Relaxed structures: Zn6HgS6Se

In Zn6HgS6Se, every Hg atom was replaced by Mg or Pb. Each began in the structure of Zn6HgS6Se, and the atoms and the lattice relaxed within its symmetry.

Zn6HgS6Se (R3m), relaxed in r2SCAN (our DFT code):
{"group": "R3m", "cell": {"a": 3.881, "c": 67.094}, "sites": [["Hg", "3a", 0, 0, 0.7142], ["S", "3a", 0, 0, 0.0304], ["S", "3a", 0, 0, 0.1804], ["S", "3a", 0, 0, 0.3181], ["S", "3a", 0, 0, 0.4679], ["S", "3a", 0, 0, 0.6055], ["S", "3a", 0, 0, 0.893], ["Se", "3a", 0, 0, 0.7532], ["Zn", "3a", 0, 0, 0.1457], ["Zn", "3a", 0, 0, 0.2834], ["Zn", "3a", 0, 0, 0.4333], ["Zn", "3a", 0, 0, 0.5708], ["Zn", "3a", 0, 0, 0.8583], ["Zn", "3a", 0, 0, 0.9958]]}

Zn6HgS6Se (R3m), relaxed in WC (SIESTA):
{"group": "R3m", "cell": {"a": 3.885, "c": 67.085}, "sites": [["Hg", "3a", 0, 0, 0.2863], ["S", "3a", 0, 0, 0.1069], ["S", "3a", 0, 0, 0.3944], ["S", "3a", 0, 0, 0.5319], ["S", "3a", 0, 0, 0.6819], ["S", "3a", 0, 0, 0.8194], ["S", "3a", 0, 0, 0.9696], ["Se", "3a", 0, 0, 0.2471], ["Zn", "3a", 0, 0, 0.0043], ["Zn", "3a", 0, 0, 0.1417], ["Zn", "3a", 0, 0, 0.4292], ["Zn", "3a", 0, 0, 0.5665], ["Zn", "3a", 0, 0, 0.7167], ["Zn", "3a", 0, 0, 0.8542]]}

Zn6MgS6Se (R3m), relaxed in r2SCAN (our DFT code):
{"group": "R3m", "cell": {"a": 3.863, "c": 66.422}, "sites": [["Mg", "3a", 0, 0, 0.2874], ["S", "3a", 0, 0, 0.1068], ["S", "3a", 0, 0, 0.3937], ["S", "3a", 0, 0, 0.5331], ["S", "3a", 0, 0, 0.6806], ["S", "3a", 0, 0, 0.8199], ["S", "3a", 0, 0, 0.9674], ["Se", "3a", 0, 0, 0.2487], ["Zn", "3a", 0, 0, 0.0026], ["Zn", "3a", 0, 0, 0.142], ["Zn", "3a", 0, 0, 0.4289], ["Zn", "3a", 0, 0, 0.568], ["Zn", "3a", 0, 0, 0.7157], ["Zn", "3a", 0, 0, 0.8551]]}

Zn6MgS6Se (R3m), relaxed in PBEsol (our DFT code):
{"group": "R3m", "cell": {"a": 3.84, "c": 66.117}, "sites": [["Mg", "3a", 0, 0, 0.7126], ["S", "3a", 0, 0, 0.0323], ["S", "3a", 0, 0, 0.1801], ["S", "3a", 0, 0, 0.3192], ["S", "3a", 0, 0, 0.4671], ["S", "3a", 0, 0, 0.6062], ["S", "3a", 0, 0, 0.8932], ["Se", "3a", 0, 0, 0.7515], ["Zn", "3a", 0, 0, 0.145], ["Zn", "3a", 0, 0, 0.2841], ["Zn", "3a", 0, 0, 0.4322], ["Zn", "3a", 0, 0, 0.5711], ["Zn", "3a", 0, 0, 0.8581], ["Zn", "3a", 0, 0, 0.9972]]}

Zn6MgS6Se (R3m), relaxed in r2SCAN+rVV10 (our DFT code):
{"group": "R3m", "cell": {"a": 3.849, "c": 66.195}, "sites": [["Mg", "3a", 0, 0, 0.7126], ["S", "3a", 0, 0, 0.0325], ["S", "3a", 0, 0, 0.1801], ["S", "3a", 0, 0, 0.3194], ["S", "3a", 0, 0, 0.467], ["S", "3a", 0, 0, 0.6063], ["S", "3a", 0, 0, 0.8932], ["Se", "3a", 0, 0, 0.7514], ["Zn", "3a", 0, 0, 0.1449], ["Zn", "3a", 0, 0, 0.2842], ["Zn", "3a", 0, 0, 0.432], ["Zn", "3a", 0, 0, 0.5711], ["Zn", "3a", 0, 0, 0.858], ["Zn", "3a", 0, 0, 0.9973]]}

Zn6MgS6Se (R3m), relaxed in HSE06 (our DFT code):
{"group": "R3m", "cell": {"a": 3.885, "c": 66.788}, "sites": [["Mg", "3a", 0, 0, 0.7125], ["S", "3a", 0, 0, 0.0328], ["S", "3a", 0, 0, 0.18], ["S", "3a", 0, 0, 0.3196], ["S", "3a", 0, 0, 0.4668], ["S", "3a", 0, 0, 0.6064], ["S", "3a", 0, 0, 0.8932], ["Se", "3a", 0, 0, 0.7512], ["Zn", "3a", 0, 0, 0.1448], ["Zn", "3a", 0, 0, 0.2844], ["Zn", "3a", 0, 0, 0.4317], ["Zn", "3a", 0, 0, 0.5712], ["Zn", "3a", 0, 0, 0.858], ["Zn", "3a", 0, 0, 0.9976]]}

Zn6PbS6Se (R3m), unstable to distortion according to a learned potential, relaxed in PBEsol (our DFT code):
{"group": "R3m", "cell": {"a": 3.84, "c": 69.953}, "sites": [["Pb", "3a", 0, 0, 0.7134], ["S", "3a", 0, 0, 0.0242], ["S", "3a", 0, 0, 0.1826], ["S", "3a", 0, 0, 0.314], ["S", "3a", 0, 0, 0.4722], ["S", "3a", 0, 0, 0.6035], ["S", "3a", 0, 0, 0.893], ["Se", "3a", 0, 0, 0.7587], ["Zn", "3a", 0, 0, 0.149], ["Zn", "3a", 0, 0, 0.2804], ["Zn", "3a", 0, 0, 0.4389], ["Zn", "3a", 0, 0, 0.57], ["Zn", "3a", 0, 0, 0.8595], ["Zn", "3a", 0, 0, 0.9907]]}

Zn6PbS6Se (R3m), unstable to distortion according to a learned potential, relaxed in r2SCAN+rVV10 (our DFT code):
{"group": "R3m", "cell": {"a": 3.857, "c": 69.852}, "sites": [["Pb", "3a", 0, 0, 0.2863], ["S", "3a", 0, 0, 0.1069], ["S", "3a", 0, 0, 0.3964], ["S", "3a", 0, 0, 0.528], ["S", "3a", 0, 0, 0.6858], ["S", "3a", 0, 0, 0.8175], ["S", "3a", 0, 0, 0.9755], ["Se", "3a", 0, 0, 0.2414], ["Zn", "3a", 0, 0, 0.0091], ["Zn", "3a", 0, 0, 0.1407], ["Zn", "3a", 0, 0, 0.4301], ["Zn", "3a", 0, 0, 0.5615], ["Zn", "3a", 0, 0, 0.7195], ["Zn", "3a", 0, 0, 0.8512]]}

Zn6PbS6Se (R3m), unstable to distortion according to a learned potential, relaxed in HSE06 (our DFT code):
{"group": "R3m", "cell": {"a": 3.901, "c": 70.43}, "sites": [["Pb", "3a", 0, 0, 0.7134], ["S", "3a", 0, 0, 0.0249], ["S", "3a", 0, 0, 0.1825], ["S", "3a", 0, 0, 0.3144], ["S", "3a", 0, 0, 0.4718], ["S", "3a", 0, 0, 0.6038], ["S", "3a", 0, 0, 0.8931], ["Se", "3a", 0, 0, 0.7584], ["Zn", "3a", 0, 0, 0.1486], ["Zn", "3a", 0, 0, 0.2806], ["Zn", "3a", 0, 0, 0.4382], ["Zn", "3a", 0, 0, 0.5699], ["Zn", "3a", 0, 0, 0.8593], ["Zn", "3a", 0, 0, 0.9911]]}

Zn6PbS6Se (R3m), unstable to distortion according to a learned potential, relaxed in WC (SIESTA):
{"group": "R3m", "cell": {"a": 3.878, "c": 70.024}, "sites": [["Pb", "3a", 0, 0, 0.2862], ["S", "3a", 0, 0, 0.1069], ["S", "3a", 0, 0, 0.3963], ["S", "3a", 0, 0, 0.528], ["S", "3a", 0, 0, 0.6858], ["S", "3a", 0, 0, 0.8175], ["S", "3a", 0, 0, 0.9753], ["Se", "3a", 0, 0, 0.2419], ["Zn", "3a", 0, 0, 0.0091], ["Zn", "3a", 0, 0, 0.1407], ["Zn", "3a", 0, 0, 0.4301], ["Zn", "3a", 0, 0, 0.5615], ["Zn", "3a", 0, 0, 0.7195], ["Zn", "3a", 0, 0, 0.8513]]}

Zn6PbS6Se (R3m), held on the lattice of Zn6HgS6Se, relaxed in r2SCAN (our DFT code):
{"group": "R3m", "cell": {"a": 3.881, "c": 67.095}, "sites": [["Pb", "3a", 0, 0, 0.7138], ["S", "3a", 0, 0, 0.0246], ["S", "3a", 0, 0, 0.1829], ["S", "3a", 0, 0, 0.3145], ["S", "3a", 0, 0, 0.4724], ["S", "3a", 0, 0, 0.604], ["S", "3a", 0, 0, 0.8934], ["Se", "3a", 0, 0, 0.759], ["Zn", "3a", 0, 0, 0.1484], ["Zn", "3a", 0, 0, 0.28], ["Zn", "3a", 0, 0, 0.4382], ["Zn", "3a", 0, 0, 0.5695], ["Zn", "3a", 0, 0, 0.8589], ["Zn", "3a", 0, 0, 0.9903]]}

Zn6PbS6Se (R3m), held on the lattice of Zn6HgS6Se, relaxed in PBEsol (our DFT code):
{"group": "R3m", "cell": {"a": 3.857, "c": 66.621}, "sites": [["Pb", "3a", 0, 0, 0.2861], ["S", "3a", 0, 0, 0.1066], ["S", "3a", 0, 0, 0.396], ["S", "3a", 0, 0, 0.5276], ["S", "3a", 0, 0, 0.6854], ["S", "3a", 0, 0, 0.8171], ["S", "3a", 0, 0, 0.9753], ["Se", "3a", 0, 0, 0.2411], ["Zn", "3a", 0, 0, 0.0097], ["Zn", "3a", 0, 0, 0.1411], ["Zn", "3a", 0, 0, 0.4305], ["Zn", "3a", 0, 0, 0.5618], ["Zn", "3a", 0, 0, 0.72], ["Zn", "3a", 0, 0, 0.8517]]}

Zn6PbS6Se (R3m), held on the lattice of Zn6HgS6Se, relaxed in r2SCAN+rVV10 (our DFT code):
{"group": "R3m", "cell": {"a": 3.864, "c": 66.861}, "sites": [["Pb", "3a", 0, 0, 0.2861], ["S", "3a", 0, 0, 0.1066], ["S", "3a", 0, 0, 0.3961], ["S", "3a", 0, 0, 0.5275], ["S", "3a", 0, 0, 0.6855], ["S", "3a", 0, 0, 0.8171], ["S", "3a", 0, 0, 0.9754], ["Se", "3a", 0, 0, 0.241], ["Zn", "3a", 0, 0, 0.0098], ["Zn", "3a", 0, 0, 0.1411], ["Zn", "3a", 0, 0, 0.4306], ["Zn", "3a", 0, 0, 0.5617], ["Zn", "3a", 0, 0, 0.72], ["Zn", "3a", 0, 0, 0.8516]]}

Zn6PbS6Se (R3m), held on the lattice of Zn6HgS6Se, relaxed in HSE06 (our DFT code):
{"group": "R3m", "cell": {"a": 3.907, "c": 67.34}, "sites": [["Pb", "3a", 0, 0, 0.2863], ["S", "3a", 0, 0, 0.1065], ["S", "3a", 0, 0, 0.3959], ["S", "3a", 0, 0, 0.5277], ["S", "3a", 0, 0, 0.6853], ["S", "3a", 0, 0, 0.8172], ["S", "3a", 0, 0, 0.975], ["Se", "3a", 0, 0, 0.2412], ["Zn", "3a", 0, 0, 0.0095], ["Zn", "3a", 0, 0, 0.1411], ["Zn", "3a", 0, 0, 0.4305], ["Zn", "3a", 0, 0, 0.5621], ["Zn", "3a", 0, 0, 0.7199], ["Zn", "3a", 0, 0, 0.8518]]}
